Computed properties of Nb5Ir4Pd (P4/mmm)

The starting structure is a calculated one from the Alexandria database (agm003646910).

Structure relaxed by r2SCAN in our DFT code. Also run on that structure: the hybrid HSE06 (our DFT code). Relaxed separately: PBEsol (our DFT code) and the machine-learned potential SevenNet-0.

Computing times, on virtual CPUs of a shared AMD EPYC server
Method | k-points | One run
r2SCAN (our DFT code) | 12×12×2 | 69 s on 1 CPU
r2SCAN (VASP) | 12×12×2 | not given
PBEsol (our DFT code) | 12×12×2 | 56 s on 1 CPU
mBEEF (VASP) | 12×12×2 | not given
r2SCAN (our DFT code, second run) | 12×12×2 | 77 s on 2 CPUs
r2SCAN-L (VASP) | 12×12×2 | not given
HSE06 (our DFT code) | 11×11×2 | 40 s on 8 CPUs
SevenNet-0 | n/a | under 1 s on 1 CPU
One run is the wall time to compute the 10-atom cell from scratch, at fixed geometry with those k-points, plus any analysis of its bands, orbitals and charges, which differs between methods.

HSE06 tends to make a metal's bands too wide and its moments too large, so a GGA is often nearer to measurement. The density of states is a broadened average over interpolated bands, and can be 20% or more from the value at the Fermi level itself.

The crystal is tetragonal (P4/mmm). Its primitive cell in fractional coordinates:
a, b, c = 2.848, 2.848, 19.625 Å; α, β, γ = 90°, 90°, 90°
Nb 0 0 0
Nb 0 0 0.1983
Nb 0 0 0.8017
Nb 0 0 0.3952
Nb 0 0 0.6048
Pd 0.5 0.5 0.5
Ir 0.5 0.5 0.0986
Ir 0.5 0.5 0.9014
Ir 0.5 0.5 0.2983
Ir 0.5 0.5 0.7017

At 0 K, PBEsol finds no imaginary vibration at the zone centre.

Property | r2SCAN | HSE06 | PBEsol | SevenNet-0
Formation energy (eV/atom) | −0.536 | n/a | −0.496 | −0.443
Volume per atom (Å³) | 15.92 | n/a | 15.62 | 16.31
Bulk modulus (GPa) | n/a | n/a | 263 | 232
Density of states at E_F (states/eV per atom) | 0.78 | 0.66 | 0.81 | n/a
Shear modulus (GPa) | n/a | n/a | 114 | 46
Debye temperature from elasticity (K) | n/a | n/a | 376 | 244
Highest phonon at Γ (cm⁻¹) | n/a | n/a | 233 | 180

It has no band gap in r2SCAN, and the states at the Fermi level are mainly Nb d and Ir d. It has none in HSE06 either.